Orthorhombic Li2FeGeSe4 from first principles

Li2FeGeSe4 was derived from Cu2MnGeSe4 (Pmn21) by replacing Mn by Fe, then replacing Cu by Li.

Method
PBEsol: plane-wave DFT (VASP), gave the structure
HSE06: hybrid DFT (VASP), at the PBEsol geometry
PET-OMat-S: machine-learned potential, relaxed for itself

Computing times, on virtual CPUs of a shared AMD EPYC server
Method | k-points | One run
PBEsol (VASP) | 4×5×5 | not given
HSE06 (VASP) | 2×3×3 | not given
PET-OMat-S | n/a | under 1 s on 1 CPU
PBEsol+DMFT (w2dynamics) | 6×6×4 | 25 min on 8 CPUs
One run is the wall time to compute the 16-atom cell from scratch, at fixed geometry with those k-points, plus any analysis of its bands, orbitals and charges, which differs between methods. DMFT's k-points and times are for primitive cells, which can have fewer atoms, and one run covers its bands and all the iterations of its loop.

Bulk Li2FeGeSe4 was computed with parallel spins. At its relaxed geometry under PBEsol, one antiparallel start ends about 25 meV per magnetic atom higher, and no other order was tried.

Structure
Orthorhombic, Pmn21 (No. 31), with a = 7.822 Å, b = 7.114 Å, c = 6.565 Å
Fe 2a (0, 0.659, 0.512)
Li 4b (0.254, 0.176, 0.502)
Ge 2a (0, 0.336, 0.005)
Se 2a (0, 0.645, 0.150), 2a (0, 0.350, 0.639), 4b (0.252, 0.168, 0.116)

Li has 4 Se at 2.51 to 2.56 Å; Fe has 4 Se at 2.36 to 2.39 Å; Ge has 4 Se at 2.39 to 2.42 Å.

Properties
Property | Method and value
Band gap (eV) | PBEsol gives 0.19, HSE06 gives 1.90
Formation energy (eV/atom) | PBEsol gives −0.577, PET-OMat-S gives −0.618
Spin moment per atom (μB) | PBEsol gives 0.50, HSE06 gives 0.50
Volume per atom (Å³) | PBEsol gives 22.83, PET-OMat-S gives 23.79
Bulk modulus (GPa) | PET-OMat-S gives 34

The PBEsol gap is so narrow that the bands may be crossed or inverted. Dynamical mean-field theory (PBEsol+DMFT in w2dynamics; U = 6.6 eV and J = 0.82 eV on Fe d; a static U of 3 eV on Se p) describes the paramagnet at 600 K. Such results depend on U and J, and a gap is typically 0.6 eV off. The paramagnet is an insulator, whose states are 80% Fe d just below the gap and 43% just above. It has a gap of about 0.9 eV and unscreened d moments of up to 3.8 μB.

Stability
At 0 K, PET-OMat-S finds no imaginary vibration in a supercell of 32 atoms.